Crystal record: Co5PdO8 (R-3m)

The starting structure is that of RuCo5O8 (C2/m), with Ru replaced by Pd.

VASP relaxed the atoms and the lattice in PBE+U, with PBE PAW potentials (O, Co, Pd), a 520 eV cutoff, Gaussian smearing of 0.05 eV, U = 3.32 eV on Co d and 5×5×5 k-points along the computed cell's own vectors. r2SCAN was run once at that geometry, with no U, from the same starting spins. The spins are collinear and spin–orbit coupling is left out, so no moment has an orbital part. An atom's moment is the part within a sphere round it, so the atoms' moments needn't add up to the cell's. In a test, such moments on V to Ni lay typically 0.2 to 0.4 μB from measured ordered moments. In a test, a search of spin orders like the one below ended with antiparallel spins for three in four known antiferromagnets, and with parallel ones for seven in eight ferromagnets.

Computing times, on virtual CPUs of a shared server
Method | k-points | Work | Runs | Total CPU time
PBE+U (VASP) | 5×5×5 | 1 cell of 14 atoms, relaxed | 19 | 24 h
r2SCAN (VASP) | 5×5×5 | 1 cell of 14 atoms, fixed geometry | 1 | 28 min
A total includes any relaxation, mostly from another method's geometry, and further runs for band edges, spin states, other properties or references, whose cells and meshes can differ.

In a metal, r2SCAN tends to overstate moments. The PBE+U formation energy is against the pure elements, each relaxed by the same method but with no U on Co. It includes the fitted corrections of Wang et al. (2021) that the Materials Project uses: −0.687 eV for each O and −1.638 eV for each Co. In a test on known compounds, such values lay typically 0.05 eV per atom from measured enthalpies, and over 0.18 in one case of ten. It doesn't show whether the crystal is stable against other compounds.

The crystal is trigonal, R-3m (No. 166, hexagonal axes), with a = 5.936 Å, c = 14.759 Å. These and the sites are of the conventional cell, and the computed one has 14 atoms.

Element | Site | Position | Spin moment in PBE+U (μB) | Spin moment in r2SCAN (μB)
O | 18h | 0.1768, 0.3536, 0.0831 | −0.04 | 0.02
O | 6c | 0, 0, 0.2659 | −0.17 | 0.03
Co | 6c | 0, 0, 0.1326 | −2.68 | −2.64
Co | 9e | 0, 1/2, 0 | 2.36 | 2.64
Pd | 3b | 0, 0, 1/2 | −0.05 | −0.03

Property | Method and value
Net spin moment of the 14-atom cell | PBE+U gives 1.00 μB, r2SCAN gives 2.79 μB
Formation energy | PBE+U gives −1.241 eV/atom
Volume | PBE+U gives 10.72 Å³ per atom

In PBE+U the state given has antiparallel spins that don't cancel, and no gap or one of under 0.1 eV. Its spins started with sizes of 4 μB on Co. The crystal was first relaxed from a start with parallel spins, and two other patterns of signs were then tried at that geometry. The lower lay 134 meV per atom of Co below the first state, so it was relaxed in its turn and is the one given. The first had parallel spins, with a net moment of 16.98 μB for this cell. An order that wasn't tried may lie lower. The relaxation kept the symmetry of the atoms and their starting spins. Any distortions of under 0.02 Å were then averaged out. The crystal started in the space group C2/m and ended in R-3m. That change may belong to this one state at 0 K, and need not be seen in a sample. r2SCAN reached another spin state than PBE+U did.